Relaxed structures: PdNi3Ag2Sn2

Biaxial strain was applied to PdNi3Ag2Sn2 in the (010) plane. Positive strain is tensile. Indices refer to the conventional cell of the ordered crystal (Pm). The atoms and the rest of the lattice relaxed, so that the only stress is the imposed one.

PdNi3Ag2Sn2 (Pm), relaxed in revPBE (SIESTA):
{"group": "Pm", "cell": {"a": 4.696, "b": 4.516, "c": 6.068, "beta": 90.48}, "sites": [["Ag", "1a", 0.1839, 0, 0.7445], ["Ag", "1b", 0.2965, 0.5, 0.003], ["Ni", "1a", 0.1871, 0, 0.2539], ["Ni", "1b", 0.7908, 0.5, 0.7499], ["Ni", "1b", 0.8245, 0.5, 0.2558], ["Pd", "1a", 0.693, 0, 0.4907], ["Sn", "1a", 0.7089, 0, 0.0219], ["Sn", "1b", 0.3154, 0.5, 0.4803]]}

PdNi3Ag2Sn2 (Pm), -0.75% biaxial strain in the (010) plane, relaxed in PBE (VASP):
{"group": "Pm", "cell": {"a": 4.651, "b": 4.514, "c": 5.902, "beta": 90.38}, "sites": [["Ag", "1a", 0.1804, 0, 0.7463], ["Ag", "1b", 0.3016, 0.5, 0.0014], ["Ni", "1a", 0.1855, 0, 0.2525], ["Ni", "1b", 0.7976, 0.5, 0.7477], ["Ni", "1b", 0.825, 0.5, 0.256], ["Pd", "1a", 0.6885, 0, 0.4927], ["Sn", "1a", 0.705, 0, 0.0217], ["Sn", "1b", 0.3164, 0.5, 0.4817]]}

PdNi3Ag2Sn2 (Pm), -0.75% biaxial strain in the (010) plane, relaxed in revPBE (SIESTA):
{"group": "Pm", "cell": {"a": 4.66, "b": 4.552, "c": 6.026, "beta": 90.49}, "sites": [["Ag", "1a", 0.1873, 0, 0.7456], ["Ag", "1b", 0.2955, 0.5, 0.0028], ["Ni", "1a", 0.1908, 0, 0.2533], ["Ni", "1b", 0.7912, 0.5, 0.7471], ["Ni", "1b", 0.8196, 0.5, 0.2562], ["Pd", "1a", 0.6948, 0, 0.4915], ["Sn", "1a", 0.7096, 0, 0.0219], ["Sn", "1b", 0.3113, 0.5, 0.4816]]}

PdNi3Ag2Sn2 (Pm), +0.75% biaxial strain in the (010) plane, relaxed in PBE (VASP):
{"group": "Pm", "cell": {"a": 4.721, "b": 4.442, "c": 5.991, "beta": 90.38}, "sites": [["Ag", "1a", 0.1756, 0, 0.7432], ["Ag", "1b", 0.3017, 0.5, 0.0018], ["Ni", "1a", 0.1818, 0, 0.2539], ["Ni", "1b", 0.794, 0.5, 0.7518], ["Ni", "1b", 0.8321, 0.5, 0.2567], ["Pd", "1a", 0.6866, 0, 0.4913], ["Sn", "1a", 0.7063, 0, 0.0221], ["Sn", "1b", 0.3218, 0.5, 0.4791]]}

PdNi3Ag2Sn2 (Pm), +0.75% biaxial strain in the (010) plane, relaxed in revPBE (SIESTA):
{"group": "Pm", "cell": {"a": 4.73, "b": 4.482, "c": 6.117, "beta": 90.49}, "sites": [["Ag", "1a", 0.1819, 0, 0.7432], ["Ag", "1b", 0.2964, 0.5, 0.0033], ["Ni", "1a", 0.1847, 0, 0.2546], ["Ni", "1b", 0.789, 0.5, 0.7521], ["Ni", "1b", 0.8277, 0.5, 0.2557], ["Pd", "1a", 0.6925, 0, 0.4903], ["Sn", "1a", 0.7093, 0, 0.022], ["Sn", "1b", 0.3184, 0.5, 0.4788]]}

PdNi3Ag2Sn2 (Pm), +1.5% biaxial strain in the (010) plane, relaxed in PBE (VASP):
{"group": "Pm", "cell": {"a": 4.756, "b": 4.409, "c": 6.036, "beta": 90.38}, "sites": [["Ag", "1a", 0.1732, 0, 0.7412], ["Ag", "1b", 0.3012, 0.5, 0.0018], ["Ni", "1a", 0.1801, 0, 0.255], ["Ni", "1b", 0.7911, 0.5, 0.7543], ["Ni", "1b", 0.8359, 0.5, 0.257], ["Pd", "1a", 0.6861, 0, 0.4906], ["Sn", "1a", 0.7073, 0, 0.0225], ["Sn", "1b", 0.3251, 0.5, 0.4776]]}

PdNi3Ag2Sn2 (Pm), +1.5% biaxial strain in the (010) plane, relaxed in revPBE (SIESTA):
{"group": "Pm", "cell": {"a": 4.765, "b": 4.45, "c": 6.162, "beta": 90.49}, "sites": [["Ag", "1a", 0.1798, 0, 0.742], ["Ag", "1b", 0.2965, 0.5, 0.0036], ["Ni", "1a", 0.1826, 0, 0.2558], ["Ni", "1b", 0.7866, 0.5, 0.7537], ["Ni", "1b", 0.8312, 0.5, 0.2558], ["Pd", "1a", 0.692, 0, 0.4895], ["Sn", "1a", 0.7102, 0, 0.0221], ["Sn", "1b", 0.3211, 0.5, 0.4775]]}

PdNi3Ag2Sn2 (Pm), +1.5% biaxial strain in the (010) plane, other dimensions held, relaxed in PBE (VASP):
{"group": "Pm", "cell": {"a": 4.756, "b": 4.478, "c": 6.036, "beta": 90.38}, "sites": [["Ag", "1a", 0.1742, 0, 0.742], ["Ag", "1b", 0.3008, 0.5, 0.0012], ["Ni", "1a", 0.1817, 0, 0.2546], ["Ni", "1b", 0.7918, 0.5, 0.7524], ["Ni", "1b", 0.8344, 0.5, 0.2578], ["Pd", "1a", 0.6859, 0, 0.4905], ["Sn", "1a", 0.7072, 0, 0.0233], ["Sn", "1b", 0.3241, 0.5, 0.4782]]}

PdNi3Ag2Sn2 (Pm), +1.5% biaxial strain in the (010) plane, other dimensions held, relaxed in revPBE (SIESTA):
{"group": "Pm", "cell": {"a": 4.765, "b": 4.514, "c": 6.162, "beta": 90.49}, "sites": [["Ag", "1a", 0.1807, 0, 0.7424], ["Ag", "1b", 0.2964, 0.5, 0.0028], ["Ni", "1a", 0.1833, 0, 0.2555], ["Ni", "1b", 0.787, 0.5, 0.7519], ["Ni", "1b", 0.8306, 0.5, 0.2573], ["Pd", "1a", 0.6918, 0, 0.4892], ["Sn", "1a", 0.7099, 0, 0.0228], ["Sn", "1b", 0.3203, 0.5, 0.4781]]}
